Relaxed structures: PtCuAl

Hydrostatic pressure was applied to PtCuAl. The atoms and the lattice relaxed at each pressure.

PtCuAl (I4mm), at 3 GPa, relaxed in PBEsol (VASP):
{"group": "I4mm", "cell": {"a": 3.081, "c": 8.347}, "sites": [["Al", "2a", 0, 0, 0.9977], ["Cu", "2a", 0, 0, 0.3411], ["Pt", "2a", 0, 0, 0.6611]]}

PtCuAl (I4mm), at 6 GPa, relaxed in PBEsol (VASP):
{"group": "I4mm", "cell": {"a": 3.054, "c": 8.361}, "sites": [["Al", "2a", 0, 0, 0.997], ["Cu", "2a", 0, 0, 0.3418], ["Pt", "2a", 0, 0, 0.6612]]}

PtCuAl (I4mm), at 9 GPa, relaxed in PBEsol (VASP):
{"group": "I4mm", "cell": {"a": 3.031, "c": 8.367}, "sites": [["Al", "2a", 0, 0, 0.9964], ["Cu", "2a", 0, 0, 0.3424], ["Pt", "2a", 0, 0, 0.6612]]}
